Relaxed structures: Hg7STe6

In Hg7STe6, one Hg atom in 14 (site 4 of 4) was replaced by Li, Al or Au. All runs used one cell of 28 atoms, in which the atoms and the lattice relaxed.

Hg7STe6 (I-4m2), relaxed in r2SCAN+rVV10:
{"group": "I-4m2", "cell": {"a": 4.571, "c": 44.662}, "sites": [["Hg", "2b", 0, 0, 0.5], ["Hg", "4e", 0, 0, 0.074], ["Hg", "4e", 0, 0, 0.2213], ["Hg", "4e", 0, 0, 0.352], ["S", "2c", 0, 0.5, 0.25], ["Te", "4f", 0, 0.5, 0.111], ["Te", "4f", 0, 0.5, 0.537], ["Te", "4f", 0, 0.5, 0.6848]]}

Hg7STe6 (I-4m2), relaxed in PBE0:
{"group": "I-4m2", "cell": {"a": 4.583, "c": 44.959}, "sites": [["Hg", "2b", 0, 0, 0.5], ["Hg", "4e", 0, 0, 0.0738], ["Hg", "4e", 0, 0, 0.2208], ["Hg", "4e", 0, 0, 0.3524], ["S", "2c", 0, 0.5, 0.25], ["Te", "4f", 0, 0.5, 0.1108], ["Te", "4f", 0, 0.5, 0.5369], ["Te", "4f", 0, 0.5, 0.6844]]}

Li substituting for Hg (site 4 of 4) in Hg7STe6 (I-4m2), 1 in 14, relaxed in r2SCAN:
{"group": "C222", "cell": {"a": 6.435, "b": 45.338, "c": 6.435}, "sites": [["Hg", "2b", 0, 0.5, 0], ["Hg", "4g", 0, 0.0714, 0], ["Hg", "4g", 0, 0.2207, 0], ["Hg", "4g", 0, 0.3533, 0], ["Hg", "4h", 0, 0.1463, 0.5], ["Hg", "4h", 0, 0.2792, 0.5], ["Hg", "4h", 0, 0.4286, 0.5], ["Li", "2d", 0, 0, 0.5], ["S", "4k", 0.25, 0.25, 0.7501], ["Te", "8l", 0.243, 0.0355, 0.257], ["Te", "8l", 0.2495, 0.3902, 0.7505], ["Te", "8l", 0.2495, 0.184, 0.2505]]}

Li substituting for Hg (site 4 of 4) in Hg7STe6 (I-4m2), 1 in 14, relaxed in PBEsol:
{"group": "C222", "cell": {"a": 6.366, "b": 45.005, "c": 6.366}, "sites": [["Hg", "2b", 0, 0.5, 0], ["Hg", "4g", 0, 0.0715, 0], ["Hg", "4g", 0, 0.2208, 0], ["Hg", "4g", 0, 0.3534, 0], ["Hg", "4h", 0, 0.1463, 0.5], ["Hg", "4h", 0, 0.2792, 0.5], ["Hg", "4h", 0, 0.4285, 0.5], ["Li", "2d", 0, 0, 0.5], ["S", "4k", 0.25, 0.25, 0.7501], ["Te", "8l", 0.2426, 0.0353, 0.2575], ["Te", "8l", 0.2496, 0.3904, 0.7504], ["Te", "8l", 0.2496, 0.1838, 0.2504]]}

Li substituting for Hg (site 4 of 4) in Hg7STe6 (I-4m2), 1 in 14, relaxed in r2SCAN+rVV10:
{"group": "C222", "cell": {"a": 6.389, "b": 45.007, "c": 6.389}, "sites": [["Hg", "2b", 0, 0.5, 0], ["Hg", "4g", 0, 0.0713, 0], ["Hg", "4g", 0, 0.2208, 0], ["Hg", "4g", 0, 0.3531, 0], ["Hg", "4h", 0, 0.1461, 0.5], ["Hg", "4h", 0, 0.2791, 0.5], ["Hg", "4h", 0, 0.4287, 0.5], ["Li", "2d", 0, 0, 0.5], ["S", "4k", 0.25, 0.25, 0.7502], ["Te", "8l", 0.242, 0.0352, 0.258], ["Te", "8l", 0.2491, 0.3903, 0.751], ["Te", "8l", 0.2492, 0.1839, 0.2509]]}

Li substituting for Hg (site 4 of 4) in Hg7STe6 (I-4m2), 1 in 14, relaxed in HSE06:
{"group": "C222", "cell": {"a": 6.417, "b": 45.367, "c": 6.417}, "sites": [["Hg", "2b", 0, 0.5, 0], ["Hg", "4g", 0, 0.0714, 0], ["Hg", "4g", 0, 0.2205, 0], ["Hg", "4g", 0, 0.3535, 0], ["Hg", "4h", 0, 0.1463, 0.5], ["Hg", "4h", 0, 0.2795, 0.5], ["Hg", "4h", 0, 0.4286, 0.5], ["Li", "2d", 0, 0, 0.5], ["S", "4k", 0.25, 0.25, 0.75], ["Te", "8l", 0.2432, 0.0353, 0.2568], ["Te", "8l", 0.2498, 0.1836, 0.2502], ["Te", "8l", 0.2498, 0.3905, 0.7502]]}

Al substituting for Hg (site 4 of 4) in Hg7STe6 (I-4m2), 1 in 14, relaxed in r2SCAN:
{"group": "C222", "cell": {"a": 6.499, "b": 44.968, "c": 6.498}, "sites": [["Al", "2d", 0, 0, 0.5], ["Hg", "2b", 0, 0.5, 0], ["Hg", "4g", 0, 0.0736, 0], ["Hg", "4g", 0, 0.2212, 0], ["Hg", "4g", 0, 0.3498, 0], ["Hg", "4h", 0, 0.1456, 0.5], ["Hg", "4h", 0, 0.2781, 0.5], ["Hg", "4h", 0, 0.4262, 0.5], ["S", "4k", 0.25, 0.25, 0.7515], ["Te", "8l", 0.2351, 0.0344, 0.2652], ["Te", "8l", 0.2437, 0.3904, 0.7568], ["Te", "8l", 0.2456, 0.184, 0.2559]]}

Al substituting for Hg (site 4 of 4) in Hg7STe6 (I-4m2), 1 in 14, relaxed in PBEsol:
{"group": "C222", "cell": {"a": 6.433, "b": 44.609, "c": 6.432}, "sites": [["Al", "2d", 0, 0, 0.5], ["Hg", "2b", 0, 0.5, 0], ["Hg", "4g", 0, 0.0736, 0], ["Hg", "4g", 0, 0.2213, 0], ["Hg", "4g", 0, 0.3507, 0], ["Hg", "4h", 0, 0.1463, 0.5], ["Hg", "4h", 0, 0.2784, 0.5], ["Hg", "4h", 0, 0.4263, 0.5], ["S", "4k", 0.25, 0.25, 0.7508], ["Te", "8l", 0.2371, 0.0347, 0.263], ["Te", "8l", 0.2452, 0.3903, 0.7549], ["Te", "8l", 0.2468, 0.184, 0.2539]]}

Al substituting for Hg (site 4 of 4) in Hg7STe6 (I-4m2), 1 in 14, relaxed in r2SCAN+rVV10:
{"group": "C222", "cell": {"a": 6.458, "b": 44.589, "c": 6.458}, "sites": [["Al", "2d", 0, 0, 0.5], ["Hg", "2b", 0, 0.5, 0], ["Hg", "4g", 0, 0.0737, 0], ["Hg", "4g", 0, 0.2213, 0], ["Hg", "4g", 0, 0.3491, 0], ["Hg", "4h", 0, 0.1451, 0.5], ["Hg", "4h", 0, 0.2779, 0.5], ["Hg", "4h", 0, 0.4262, 0.5], ["S", "4k", 0.25, 0.25, 0.7518], ["Te", "8l", 0.2357, 0.0345, 0.2646], ["Te", "8l", 0.2424, 0.3903, 0.7581], ["Te", "8l", 0.2443, 0.1841, 0.2574]]}

Al substituting for Hg (site 4 of 4) in Hg7STe6 (I-4m2), 1 in 14, relaxed in HSE06:
{"group": "C222", "cell": {"a": 6.483, "b": 45.067, "c": 6.482}, "sites": [["Al", "2d", 0, 0, 0.5], ["Hg", "2b", 0, 0.5, 0], ["Hg", "4g", 0, 0.0735, 0], ["Hg", "4g", 0, 0.2211, 0], ["Hg", "4g", 0, 0.3511, 0], ["Hg", "4h", 0, 0.1464, 0.5], ["Hg", "4h", 0, 0.2787, 0.5], ["Hg", "4h", 0, 0.4265, 0.5], ["S", "4k", 0.25, 0.25, 0.7508], ["Te", "8l", 0.2347, 0.0342, 0.2654], ["Te", "8l", 0.2458, 0.3907, 0.7544], ["Te", "8l", 0.2474, 0.1837, 0.2531]]}

Au substituting for Hg (site 4 of 4) in Hg7STe6 (I-4m2), 1 in 14, spin-polarized, relaxed in r2SCAN:
{"group": "C222", "cell": {"a": 6.433, "b": 45.457, "c": 6.433}, "sites": [["Au", "2d", 0, 0, 0.5], ["Hg", "2b", 0, 0.5, 0], ["Hg", "4g", 0, 0.0724, 0], ["Hg", "4g", 0, 0.2208, 0], ["Hg", "4g", 0, 0.352, 0], ["Hg", "4h", 0, 0.1462, 0.5], ["Hg", "4h", 0, 0.2791, 0.5], ["Hg", "4h", 0, 0.4276, 0.5], ["S", "4k", 0.25, 0.25, 0.7504], ["Te", "8l", 0.2413, 0.0352, 0.2587], ["Te", "8l", 0.2477, 0.3901, 0.7524], ["Te", "8l", 0.2482, 0.1841, 0.2521]]}

Au substituting for Hg (site 4 of 4) in Hg7STe6 (I-4m2), 1 in 14, spin-polarized, relaxed in PBEsol:
{"group": "C222", "cell": {"a": 6.371, "b": 45.032, "c": 6.371}, "sites": [["Au", "2d", 0, 0, 0.5], ["Hg", "2b", 0, 0.5, 0], ["Hg", "4g", 0, 0.0724, 0], ["Hg", "4g", 0, 0.2208, 0], ["Hg", "4g", 0, 0.3525, 0], ["Hg", "4h", 0, 0.1465, 0.5], ["Hg", "4h", 0, 0.2791, 0.5], ["Hg", "4h", 0, 0.4276, 0.5], ["S", "4k", 0.25, 0.25, 0.7502], ["Te", "8l", 0.2413, 0.0352, 0.2587], ["Te", "8l", 0.2484, 0.3902, 0.7516], ["Te", "8l", 0.2488, 0.184, 0.2513]]}

Au substituting for Hg (site 4 of 4) in Hg7STe6 (I-4m2), 1 in 14, spin-polarized, relaxed in r2SCAN+rVV10:
{"group": "C222", "cell": {"a": 6.387, "b": 45.156, "c": 6.387}, "sites": [["Au", "2d", 0, 0, 0.5], ["Hg", "2b", 0, 0.5, 0], ["Hg", "4g", 0, 0.0724, 0], ["Hg", "4g", 0, 0.2209, 0], ["Hg", "4g", 0, 0.352, 0], ["Hg", "4h", 0, 0.1462, 0.5], ["Hg", "4h", 0, 0.2789, 0.5], ["Hg", "4h", 0, 0.4276, 0.5], ["S", "4k", 0.25, 0.25, 0.7504], ["Te", "8l", 0.2416, 0.0353, 0.2585], ["Te", "8l", 0.2476, 0.3901, 0.7525], ["Te", "8l", 0.248, 0.1841, 0.2524]]}
